Relaxed structures: In2AlAs3

In In2AlAs3, one As atom in 12 (next to 2 Al and 2 In) was replaced by Si or Ge. All runs used one cell of 24 atoms, in which the atoms and the lattice relaxed.

In2AlAs3 (C2221), relaxed in HSE06 (our DFT code):
{"group": "C222_1", "cell": {"a": 5.966, "b": 17.852, "c": 5.959}, "sites": [["Al", "4b", 0, 0.4194, 0.25], ["As", "4a", 0.228, 0.5, 0.5], ["As", "8c", 0.24, 0.3378, 0.017], ["In", "4b", 0, 0.0821, 0.25], ["In", "4b", 0, 0.2522, 0.75]]}

In2AlAs3 (started in C2221), relaxed in rev-vdW-DF2 (CP2K):
{"group": "P2_1", "cell": {"a": 6.035, "b": 6.027, "c": 9.495, "beta": 108.53}, "sites": [["Al", "2a", 0.4198, 0.25, 0.8394], ["As", "2a", 0.098, 0.0195, 0.6764], ["As", "2a", 0.2736, 0.5001, 0.9998], ["As", "2a", 0.422, 0.9804, 0.3239], ["In", "2a", 0.0826, 0.25, 0.1644], ["In", "2a", 0.2529, 0.75, 0.5065]]}

Si substituting for As (next to 2 Al and 2 In) in In2AlAs3 (C2221), 1 in 12, relaxed in r2SCAN (our DFT code):
24
Lattice="5.9403 -0.0143 5.9672 -5.9357 0.0112 5.9626 2.9881 -8.9612 0.0034" pbc="T T T"
In 3.033 -7.536 1.433
As 1.551 -2.916 2.901
As 1.373 -8.944 2.977
As 4.508 -6.07 3.096
Al -0.003 -7.507 4.463
Al 5.953 -7.524 4.477
In 2.985 -4.44 4.485
In -0.012 -1.466 4.471
As 1.444 -6.069 5.864
As 7.369 -6.068 5.883
Si -4.284 0.008 5.973
As 1.614 -0.008 5.968
As -1.53 -2.922 6.078
As 4.402 -2.889 6.062
In 5.94 -4.511 7.447
Al -2.975 -1.448 7.445
In 2.977 -7.508 7.464
In 0.015 -4.543 7.46
Al 2.972 -1.447 7.461
As 1.538 -2.904 8.848
As 4.523 -6.052 9.038
As -1.617 -0.014 8.961
In 2.97 -4.444 10.435
In 0.057 -1.415 10.475

Si substituting for As (next to 2 Al and 2 In) in In2AlAs3 (C2221), 1 in 12, relaxed in PBEsol (our DFT code) (doubtful: it relaxed to a cell whose proportions differ from the given one's by over 8%):
24
Lattice="5.9193 -0.0147 5.9526 -5.9146 0.0117 5.9479 2.9782 -8.9336 0.0034" pbc="T T T"
In 3.024 -7.514 1.428
As 1.542 -2.909 2.896
As 1.375 -8.913 2.968
As 4.485 -6.05 3.086
Al -0.004 -7.485 4.452
Al 5.933 -7.5 4.465
In 2.976 -4.421 4.476
In -0.014 -1.462 4.46
As 1.444 -6.05 5.849
As 7.349 -6.048 5.872
Si -1.292 -8.924 5.961
As 4.393 -2.88 6.044
As 1.604 -0.008 5.954
As -1.52 -2.916 6.063
In 2.965 -7.485 7.446
In 0.016 -4.537 7.441
In 5.918 -4.5 7.428
Al -2.965 -1.442 7.425
Al 2.962 -1.443 7.444
As 1.525 -2.897 8.829
As -1.606 -0.017 8.94
As 4.503 -6.031 9.014
In 2.959 -4.426 10.409
In 0.06 -1.408 10.451

Si substituting for As (next to 2 Al and 2 In) in In2AlAs3 (C2221), 1 in 12, relaxed in HSE06 (our DFT code):
24
Lattice="5.9485 -0.0121 5.9351 -5.9466 0.008 5.9334 2.9887 -9.0033 0.0035" pbc="T T T"
In 3.026 -7.564 1.426
As 1.549 -2.933 2.886
As 1.371 -8.988 2.967
As 4.512 -6.093 3.073
Al 5.957 -7.56 4.449
In -0.011 -1.471 4.447
Al -0.005 -7.531 4.453
In 2.987 -4.465 4.459
As 1.451 -6.09 5.84
Si -1.308 -8.996 5.945
As 7.376 -6.09 5.851
As 1.613 -0.007 5.936
As -1.528 -2.943 6.043
As 4.405 -2.906 6.027
In 2.98 -7.544 7.425
In 0.015 -4.566 7.424
In 5.943 -4.527 7.408
Al -2.982 -1.469 7.399
Al 2.973 -1.456 7.424
As 1.534 -2.918 8.811
As -1.62 -0.014 8.909
As 4.525 -6.079 8.99
In 2.972 -4.469 10.38
In 0.046 -1.433 10.428

Si substituting for As (next to 2 Al and 2 In) in In2AlAs3 (C2221), 1 in 12, relaxed in rev-vdW-DF2 (CP2K):
24
Lattice="6.0078 -0.0139 6.0291 -6.0018 0.0101 6.0231 3.0204 -9.0493 0.0044" pbc="T T T"
In 3.075 -7.62 1.44
As 1.567 -2.934 2.919
As 1.383 -9.027 3.004
As 4.554 -6.137 3.135
Al -0.009 -7.592 4.514
Al 6.021 -7.6 4.523
In -3.006 -4.459 4.515
In 3.015 -4.47 4.527
In -0.016 -1.478 4.519
As 1.462 -6.136 5.911
As 7.456 -6.133 5.938
Si -4.318 0.006 6.028
As 1.641 -0.008 6.029
As 4.453 -2.915 6.132
As -1.547 -2.947 6.155
In 3.01 -7.584 7.543
In 0.018 -4.604 7.538
In 6.006 -4.566 7.528
Al -3.013 -1.451 7.514
Al 3.007 -1.46 7.54
As 1.55 -2.925 8.933
As 4.573 -6.117 9.145
As -1.641 -0.02 9.055
In 0.061 -1.422 10.593

Ge substituting for As (next to 2 Al and 2 In) in In2AlAs3 (C2221), 1 in 12, relaxed in r2SCAN (our DFT code):
24
Lattice="5.957 -0.0089 5.9442 -5.9317 -0.0053 5.919 2.9747 -9.0225 0.0168" pbc="T T T"
In 2.999 -7.554 1.448
As 1.551 -2.948 2.89
As 1.357 -9.019 2.98
As 4.51 -6.11 3.086
Al 0.001 -7.518 4.45
Al 5.949 -7.577 4.465
In 2.988 -4.47 4.474
In -0.003 -1.483 4.454
As 1.465 -6.111 5.84
As 7.368 -6.1 5.855
Ge -4.26 -0.015 5.922
As 1.63 -0.014 5.935
As -1.517 -2.966 6.041
As 4.404 -2.909 6.037
In 2.981 -7.571 7.436
In 0.029 -4.586 7.426
In 5.945 -4.531 7.418
Al -2.956 -1.5 7.413
Al 2.976 -1.461 7.43
As 1.547 -2.936 8.803
As -1.604 -0.027 8.901
As 4.53 -6.091 8.99
In 2.983 -4.477 10.385
In 0.053 -1.454 10.42

Ge substituting for As (next to 2 Al and 2 In) in In2AlAs3 (C2221), 1 in 12, relaxed in PBEsol (our DFT code) (doubtful: it relaxed to a cell whose proportions differ from the given one's by over 8%):
24
Lattice="5.9284 -0.0174 5.9502 -5.92 0.0026 5.9418 2.9771 -8.9563 0.0131" pbc="T T T"
In 3.004 -7.516 1.446
As 1.542 -2.927 2.904
As 1.371 -8.945 2.978
As 4.491 -6.064 3.09
Al 0.001 -7.485 4.443
Al 5.933 -7.522 4.47
In 2.979 -4.438 4.484
In -0.012 -1.47 4.462
As 1.453 -6.072 5.851
As 7.352 -6.06 5.868
As 1.61 -0.014 5.948
As 4.395 -2.889 6.047
Ge -4.253 0 5.952
As -1.514 -2.938 6.061
In 2.969 -7.514 7.447
In 0.02 -4.56 7.44
In 5.923 -4.511 7.426
Al -2.957 -1.48 7.438
Al 2.961 -1.453 7.443
As 1.529 -2.916 8.825
As -1.607 -0.022 8.93
As 4.506 -6.047 9.006
In 2.963 -4.445 10.407
In 0.044 -1.436 10.437

Ge substituting for As (next to 2 Al and 2 In) in In2AlAs3 (C2221), 1 in 12, relaxed in HSE06 (our DFT code):
24
Lattice="5.9554 -0.017 5.9417 -5.9523 0.0011 5.9388 2.9904 -9.0172 0.0126" pbc="T T T"
In 3.006 -7.557 1.445
As 1.55 -2.947 2.9
As 1.372 -9.01 2.981
As 4.518 -6.103 3.082
Al 0.004 -7.524 4.448
Al 5.958 -7.574 4.462
In 2.99 -4.478 4.473
In -0.01 -1.479 4.457
As 1.459 -6.106 5.853
As 7.378 -6.097 5.858
As 1.617 -0.013 5.942
Ge -1.292 -9.017 5.961
As 4.406 -2.916 6.039
As -1.521 -2.962 6.051
In 2.985 -7.565 7.439
In 0.018 -4.584 7.436
In 5.947 -4.536 7.418
Al -2.972 -1.505 7.426
Al 2.971 -1.464 7.434
As 1.538 -2.935 8.822
As -1.621 -0.019 8.915
As 4.529 -6.089 8.996
In 2.976 -4.485 10.396
In 0.027 -1.461 10.427

Ge substituting for As (next to 2 Al and 2 In) in In2AlAs3 (C2221), 1 in 12, relaxed in rev-vdW-DF2 (CP2K):
24
Lattice="6.0216 -0.0115 6.0133 -6.0062 -0.0049 5.998 3.0117 -9.1046 0.0161" pbc="T T T"
In 3.036 -7.641 1.458
As 1.562 -2.967 2.918
As 1.366 -9.098 3.012
As 4.554 -6.173 3.128
Al 0.001 -7.593 4.495
Al 6.014 -7.646 4.516
In -3.016 -4.495 4.502
In 3.019 -4.498 4.525
In -0.012 -1.492 4.512
As 1.481 -6.175 5.899
As 7.452 -6.162 5.917
Ge -4.288 -0.009 6.001
As 1.652 -0.015 6.008
As -1.536 -2.99 6.133
As 4.452 -2.929 6.118
In 3.012 -7.646 7.528
In 0.027 -4.65 7.519
In 6.006 -4.586 7.506
Al -2.994 -1.515 7.513
Al 3.004 -1.475 7.523
As 1.551 -2.957 8.906
As -1.638 -0.028 9.018
As 4.573 -6.15 9.11
In 0.048 -1.46 10.557
